Crystal record: Pt2CuGa (Pmmm)

Pt2CuGa was modelled from Pt2CuZn (Pmmm) by replacing Zn by Ga.

Our DFT code relaxed the cell in r2SCAN, with our DFT code's soft PAW datasets, plane waves to 500 eV, Gaussian smearing of 0.1 eV. A copy was also relaxed with the hybrid HSE06 (our DFT code).

Computing times, on virtual CPUs of a shared Intel Xeon server
Method | k-points | One run
r2SCAN (our DFT code) | 13×11×7 | 96 s on 1 CPU
TM (VASP) | 13×11×7 | not given
r2SCAN+SOC (our DFT code) | 13×11×7 | 1.9 min on 2 CPUs
HSE06 (our DFT code) | 11×9×6 | 63 s on 4 CPUs
HISS+SOC (our DFT code) | 11×9×6 | 3.2 min on 12 CPUs
One run is the wall time to compute the 4-atom cell from scratch, at fixed geometry with those k-points, plus any analysis of its bands, orbitals and charges, which differs between methods.

The plasma energy is the unscreened one, from the bands' slopes on the Fermi surface, which was sampled on a fine grid of its own, and not on the k-mesh. It is not the plasmon's energy, which is shifted by transitions between bands. Among metals that have been measured, Drude fits to optical data mostly come within 10% of such values for simple and noble metals. They are up to about 40% lower for transition metals and their compounds, and lower still for strongly correlated ones. The mean over directions is a root mean square. Spin-orbit coupling can matter with Pt: in tests on metals with 5d elements, it lowered the plasma energy by 5% typically and 17% at most. The product ρλ of resistivity and mean free path follows from the Fermi surface alone, which was sampled on a fine grid of its own, and not on the k-mesh. It assumes one mean free path λ for all electrons, and gives neither ρ nor λ by itself. The smaller it is, the less resistivity a thin film's or wire's surfaces add. As a guide to real films it is rough: among metals that have been measured, fits to resistivity against thickness match it for some, and are larger for most, at times tenfold. The mean over directions is a harmonic one. Spin-orbit coupling can matter with Pt: in tests on W and Pt, it raised ρλ by 10 to 25%. HSE06 tends to make a metal's bands too wide and its moments too large, so a GGA is often nearer to measurement.

data_Pt2CuGa
_symmetry_space_group_name_H-M 'Pmmm'
_symmetry_Int_Tables_number 47
_cell_length_a 2.837
_cell_length_b 3.492
_cell_length_c 5.631
_cell_angle_alpha 90
_cell_angle_beta 90
_cell_angle_gamma 90
loop_
_atom_site_label
_atom_site_fract_x
_atom_site_fract_y
_atom_site_fract_z
Cu1 0.5 0.5 0
Ga1 0.5 0.5 0.5
Pt1 0 0 0.2498

Method | Formation energy (eV/atom) | Volume per atom (Å³) | Drude plasma energy (mean over directions), in eV | Resistivity times mean free path, ρλ (mean over directions), in 10⁻¹⁶ Ω m²
r2SCAN | −0.481 | 13.94 | 6.67 | 11.35
HSE06 | −0.598 | 13.99 | n/a | n/a

It has no band gap in r2SCAN. It has none in HSE06 or HISS+SOC either.

At 0 K, PBEsol in our DFT code finds an imaginary vibration in a supercell of 160 atoms, which may only come from too few k-points, though PBEsol in the program VASP finds no imaginary vibration at the zone centre.